Relaxed structures: SrYbMg4Bi4

In SrYbMg4Bi4, every Sr atom was replaced by Ca, Ba or Eu. Each began in the structure of SrYbMg4Bi4, and the atoms and the lattice relaxed within its symmetry.

CaYbMg4Bi4 (C2/m), held on the lattice of SrYbMg4Bi4, relaxed in PBEsol (VASP):
{"group": "C2/m", "cell": {"a": 17.438, "b": 4.756, "c": 8.221, "beta": 118.11}, "sites": [["Bi", "4i", 0.1182, 0, 0.4534], ["Bi", "4i", 0.1188, 0.5, 0.9502], ["Ca", "2a", 0, 0, 0], ["Mg", "4i", 0.1856, 0.5, 0.3525], ["Mg", "4i", 0.1862, 0, 0.853], ["Yb", "2d", 0, 0.5, 0.5]]}
